Relaxed structures: HfRuRhIn

The Ru and Rh atoms of HfRuRhIn were arranged in different patterns on the sites that they share. All patterns used one cell of 16 atoms with 8 of these sites, and the atoms and the lattice relaxed.

HfRuRhIn (F-43m), relaxed in PBEsol (VASP):
{"group": "F-43m", "cell": {"a": 6.376}, "sites": [["Hf", "4a", 0, 0, 0], ["In", "4b", 0, 0, 0.5], ["Rh", "4c", 0.25, 0.25, 0.25], ["Ru", "4d", 0.25, 0.25, 0.75]]}

HfRuRhIn (P42/mmc), relaxed in r2SCAN (VASP):
{"group": "P4_2/mmc", "cell": {"a": 4.513, "c": 6.483}, "sites": [["Hf", "2c", 0, 0.5, 0], ["In", "2d", 0, 0.5, 0.5], ["Rh", "2e", 0, 0, 0.25], ["Ru", "2f", 0.5, 0.5, 0.25]]}

HfRuRhIn (P42/mmc), relaxed in PBEsol (VASP):
{"group": "P4_2/mmc", "cell": {"a": 4.485, "c": 6.448}, "sites": [["Hf", "2c", 0, 0.5, 0], ["In", "2d", 0, 0.5, 0.5], ["Rh", "2e", 0, 0, 0.25], ["Ru", "2f", 0.5, 0.5, 0.25]]}

HfRuRhIn (P-43m), relaxed in PBEsol (VASP):
{"group": "P-43m", "cell": {"a": 6.377}, "sites": [["Hf", "4e", 0.253, 0.253, 0.253], ["In", "4e", 0.2506, 0.2506, 0.7494], ["Rh", "1a", 0, 0, 0], ["Rh", "3d", 0, 0, 0.5], ["Ru", "1b", 0.5, 0.5, 0.5], ["Ru", "3c", 0, 0.5, 0.5]]}

HfRuRhIn (P4/nmm), relaxed in r2SCAN (VASP):
{"group": "P4/nmm", "origin": 2, "cell": {"a": 4.543, "c": 6.399}, "sites": [["Hf", "2c", 0.25, 0.25, 0.2437], ["In", "2c", 0.25, 0.25, 0.7517], ["Rh", "2b", 0.25, 0.75, 0.5], ["Ru", "2a", 0.25, 0.75, 0]]}

HfRuRhIn (P4/nmm), relaxed in PBEsol (VASP):
{"group": "P4/nmm", "origin": 2, "cell": {"a": 4.516, "c": 6.359}, "sites": [["Hf", "2c", 0.25, 0.25, 0.244], ["In", "2c", 0.25, 0.25, 0.7514], ["Rh", "2b", 0.25, 0.75, 0.5], ["Ru", "2a", 0.25, 0.75, 0]]}
